Relaxed structures: PbCd4Se5

The amount of Al in PbCd4Se5 was varied, by putting it in place of one Cd atom (site 2 of 2) in cells of 20 and 10 atoms. In each cell the atoms and the lattice relaxed.

Al substituting for Cd (site 2 of 2) in PbCd4Se5 (Imm2), 12.5% Al, relaxed in LDA (VASP):
20
Lattice="4.2882 -0.0506 -5.8415 4.2481 0.0725 5.8117 -2.1521 -11.3403 -3.015" pbc="T T T"
Se 2.055 -8.615 -7.239
Se 4.087 -2.545 -4.532
Se 0.024 -11.338 -4.28
Se 4.393 -6.842 -4.316
Pb 5.955 -11.219 -2.977
Al 6.368 -6.687 -2.9
Cd 2.162 -6.583 -2.868
Cd 2.137 -2.124 -2.802
Se 6.448 -0.102 -2.267
Se 6.354 -4.653 -1.632
Se 2.21 -8.787 -1.543
Se 2.143 -4.423 -1.472
Cd 0.044 -8.863 -0.179
Cd -0.022 -4.695 -0.064
Cd 4.259 -4.759 -0.005
Cd 4.181 -9.059 0.12
Pb 4.769 -0.029 0.065
Se 4.377 -2.58 1.391
Se 4.108 -6.821 1.611
Cd 2.07 -2.481 2.516

Al substituting for Cd (site 2 of 2) in PbCd4Se5 (Imm2), 25% Al, relaxed in LDA (VASP):
10
Lattice="-4.109 0 0 0 0.2273 -5.7755 2.0545 -11.334 -2.445" pbc="T T T"
Pb -2.055 -11.054 -7.641
Se -2.055 -8.104 -6.959
Cd 0 -9.223 -5.696
Cd 0 -4.699 -5.604
Se 0 -2.487 -4.275
Se 0 -6.8 -4.045
Se 0 -11.207 -3.923
Al -2.055 -6.54 -2.699
Cd -2.055 -2.165 -2.735
Se -2.055 -4.531 -1.414
